Relaxed structures: MgLaAg2Zn2

In MgLaAg2Zn2, every Zn atom was replaced by Cu, Ga or Hg. Each began in the structure of MgLaAg2Zn2, and the atoms and the lattice relaxed within its symmetry.

MgLaAg2Zn2 (P-3m1), relaxed in r2SCAN+D3(BJ):
{"group": "P-3m1", "cell": {"a": 4.507, "c": 6.972}, "sites": [["Ag", "2d", "1/3", "2/3", 0.3089], ["La", "1a", 0, 0, 0], ["Mg", "1b", 0, 0, 0.5], ["Zn", "2d", "1/3", "2/3", 0.7104]]}

MgLaAg2Zn2 (P-3m1), relaxed in HISS:
{"group": "P-3m1", "cell": {"a": 4.61, "c": 6.984}, "sites": [["Ag", "2d", "1/3", "2/3", 0.305], ["La", "1a", 0, 0, 0], ["Mg", "1b", 0, 0, 0.5], ["Zn", "2d", "1/3", "2/3", 0.7125]]}

MgLaAg2Cu2 (P-3m1), relaxed in PBEsol:
{"group": "P-3m1", "cell": {"a": 4.434, "c": 6.766}, "sites": [["Ag", "2d", "1/3", "2/3", 0.3098], ["Cu", "2d", "1/3", "2/3", 0.7104], ["La", "1a", 0, 0, 0], ["Mg", "1b", 0, 0, 0.5]]}

MgLaAg2Cu2 (P-3m1), relaxed in r2SCAN+D3(BJ):
{"group": "P-3m1", "cell": {"a": 4.437, "c": 6.805}, "sites": [["Ag", "2d", "1/3", "2/3", 0.3105], ["Cu", "2d", "1/3", "2/3", 0.7076], ["La", "1a", 0, 0, 0], ["Mg", "1b", 0, 0, 0.5]]}

MgLaAg2Cu2 (P-3m1), relaxed in HSE06:
{"group": "P-3m1", "cell": {"a": 4.54, "c": 6.816}, "sites": [["Ag", "2d", "1/3", "2/3", 0.3091], ["Cu", "2d", "1/3", "2/3", 0.709], ["La", "1a", 0, 0, 0], ["Mg", "1b", 0, 0, 0.5]]}

MgLaAg2Ga2 (P-3m1), relaxed in PBEsol:
{"group": "P-3m1", "cell": {"a": 4.455, "c": 7.145}, "sites": [["Ag", "2d", "1/3", "2/3", 0.3264], ["Ga", "2d", "1/3", "2/3", 0.732], ["La", "1a", 0, 0, 0], ["Mg", "1b", 0, 0, 0.5]]}

MgLaAg2Ga2 (P-3m1), relaxed in r2SCAN+D3(BJ):
{"group": "P-3m1", "cell": {"a": 4.455, "c": 7.219}, "sites": [["Ag", "2d", "1/3", "2/3", 0.3298], ["Ga", "2d", "1/3", "2/3", 0.7295], ["La", "1a", 0, 0, 0], ["Mg", "1b", 0, 0, 0.5]]}

MgLaAg2Ga2 (P-3m1), relaxed in HSE06:
{"group": "P-3m1", "cell": {"a": 4.507, "c": 7.288}, "sites": [["Ag", "2d", "1/3", "2/3", 0.3269], ["Ga", "2d", "1/3", "2/3", 0.7299], ["La", "1a", 0, 0, 0], ["Mg", "1b", 0, 0, 0.5]]}

MgLaAg2Hg2 (P-3m1), relaxed in PBEsol:
{"group": "P-3m1", "cell": {"a": 4.759, "c": 6.846}, "sites": [["Ag", "2d", "1/3", "2/3", 0.3033], ["Hg", "2d", "1/3", "2/3", 0.7361], ["La", "1a", 0, 0, 0], ["Mg", "1b", 0, 0, 0.5]]}

MgLaAg2Hg2 (P-3m1), relaxed in r2SCAN+D3(BJ):
{"group": "P-3m1", "cell": {"a": 4.76, "c": 6.939}, "sites": [["Ag", "2d", "1/3", "2/3", 0.3114], ["Hg", "2d", "1/3", "2/3", 0.7379], ["La", "1a", 0, 0, 0], ["Mg", "1b", 0, 0, 0.5]]}

MgLaAg2Hg2 (P-3m1), relaxed in HISS:
{"group": "P-3m1", "cell": {"a": 4.821, "c": 7.021}, "sites": [["Ag", "2d", "1/3", "2/3", 0.3093], ["Hg", "2d", "1/3", "2/3", 0.7363], ["La", "1a", 0, 0, 0], ["Mg", "1b", 0, 0, 0.5]]}

MgLaAg2Hg2 (P-3m1), relaxed in HSE06:
{"group": "P-3m1", "cell": {"a": 4.827, "c": 6.988}, "sites": [["Ag", "2d", "1/3", "2/3", 0.3073], ["Hg", "2d", "1/3", "2/3", 0.7377], ["La", "1a", 0, 0, 0], ["Mg", "1b", 0, 0, 0.5]]}

MgLaAg2Cu2 (P-3m1), held on the lattice of MgLaAg2Zn2, relaxed in r2SCAN:
{"group": "P-3m1", "cell": {"a": 4.532, "c": 7.054}, "sites": [["Ag", "2d", "1/3", "2/3", 0.3105], ["Cu", "2d", "1/3", "2/3", 0.7029], ["La", "1a", 0, 0, 0], ["Mg", "1b", 0, 0, 0.5]]}

MgLaAg2Cu2 (P-3m1), held on the lattice of MgLaAg2Zn2, relaxed in PBEsol:
{"group": "P-3m1", "cell": {"a": 4.51, "c": 6.892}, "sites": [["Ag", "2d", "1/3", "2/3", 0.3093], ["Cu", "2d", "1/3", "2/3", 0.707], ["La", "1a", 0, 0, 0], ["Mg", "1b", 0, 0, 0.5]]}

MgLaAg2Cu2 (P-3m1), held on the lattice of MgLaAg2Zn2, relaxed in r2SCAN+D3(BJ):
{"group": "P-3m1", "cell": {"a": 4.506, "c": 6.973}, "sites": [["Ag", "2d", "1/3", "2/3", 0.3103], ["Cu", "2d", "1/3", "2/3", 0.7042], ["La", "1a", 0, 0, 0], ["Mg", "1b", 0, 0, 0.5]]}

MgLaAg2Cu2 (P-3m1), held on the lattice of MgLaAg2Zn2, relaxed in HSE06:
{"group": "P-3m1", "cell": {"a": 4.612, "c": 6.961}, "sites": [["Ag", "2d", "1/3", "2/3", 0.3083], ["Cu", "2d", "1/3", "2/3", 0.7059], ["La", "1a", 0, 0, 0], ["Mg", "1b", 0, 0, 0.5]]}
